Relaxed structures: Pd4Te3SeI8

In Pd4Te3SeI8, every I atom was replaced by Cl or Br. Each began in the structure of Pd4Te3SeI8, and the atoms and the lattice relaxed within its symmetry.

Pd4Te3SeCl8 (Cm), relaxed in rev-vdW-DF2 (VASP):
{"group": "Cm", "cell": {"a": 13.3, "b": 7.615, "c": 8.367, "beta": 119.0}, "sites": [["Cl", "2a", 0.2291, 0.5, 0.9371], ["Cl", "2a", 0.2469, 0, 0.9401], ["Cl", "2a", 0.4453, 0, 0.7083], ["Cl", "2a", 0.4691, 0.5, 0.6632], ["Cl", "4b", 0.0073, 0.2249, 0.0563], ["Cl", "4b", 0.2915, 0.2436, 0.3122], ["Pd", "2a", 0.2426, 0, 0.4786], ["Pd", "2a", 0.2529, 0.5, 0.486], ["Pd", "4b", 0.0027, 0.259, 0.5161], ["Se", "2a", 0.0428, 0.5, 0.3629], ["Te", "2a", 0.0206, 0, 0.283], ["Te", "4b", 0.2239, 0.2509, 0.6858]]}

Pd4Te3SeBr8 (Cm), relaxed in rev-vdW-DF2 (VASP):
{"group": "Cm", "cell": {"a": 13.58, "b": 7.749, "c": 8.764, "beta": 115.8}, "sites": [["Br", "2a", 0.2246, 0.5, 0.9309], ["Br", "2a", 0.2391, 0, 0.932], ["Br", "2a", 0.4427, 0, 0.7061], ["Br", "2a", 0.4649, 0.5, 0.6687], ["Br", "4b", 0.0118, 0.2367, 0.067], ["Br", "4b", 0.2959, 0.2447, 0.3095], ["Pd", "2a", 0.2417, 0, 0.4788], ["Pd", "2a", 0.2512, 0.5, 0.4856], ["Pd", "4b", 0.0047, 0.2605, 0.5153], ["Se", "2a", 0.0488, 0.5, 0.37], ["Te", "2a", 0.0299, 0, 0.3032], ["Te", "4b", 0.2161, 0.2513, 0.6706]]}

Pd4Te3SeBr8 (Cm), held on the lattice of Pd4Te3SeI8, relaxed in r2SCAN+D3(BJ) (VASP):
{"group": "Cm", "cell": {"a": 13.949, "b": 7.979, "c": 9.355, "beta": 111.17}, "sites": [["Br", "2a", 0.204, 0.5, 0.8818], ["Br", "2a", 0.2201, 0, 0.8828], ["Br", "2a", 0.4228, 0, 0.6868], ["Br", "2a", 0.4565, 0.5, 0.6447], ["Br", "4b", 0.0329, 0.2263, 0.1116], ["Br", "4b", 0.3097, 0.2431, 0.3347], ["Pd", "2a", 0.2401, 0, 0.4783], ["Pd", "2a", 0.2497, 0.5, 0.4873], ["Pd", "4b", 0.0061, 0.2621, 0.5178], ["Se", "2a", 0.0592, 0.5, 0.3978], ["Te", "2a", 0.0443, 0, 0.3178], ["Te", "4b", 0.2029, 0.2505, 0.6473]]}

Pd4Te3SeBr8 (Cm), held on the lattice of Pd4Te3SeI8, relaxed in rev-vdW-DF2 (VASP):
{"group": "Cm", "cell": {"a": 13.923, "b": 8.006, "c": 9.3, "beta": 111.48}, "sites": [["Br", "2a", 0.209, 0.5, 0.8885], ["Br", "2a", 0.2217, 0, 0.8884], ["Br", "2a", 0.4277, 0, 0.6864], ["Br", "2a", 0.456, 0.5, 0.6478], ["Br", "4b", 0.0298, 0.2304, 0.1089], ["Br", "4b", 0.3076, 0.2439, 0.3312], ["Pd", "2a", 0.2413, 0, 0.4784], ["Pd", "2a", 0.2503, 0.5, 0.4857], ["Pd", "4b", 0.005, 0.2616, 0.5167], ["Se", "2a", 0.0575, 0.5, 0.3909], ["Te", "2a", 0.0424, 0, 0.3223], ["Te", "4b", 0.2047, 0.2507, 0.6491]]}
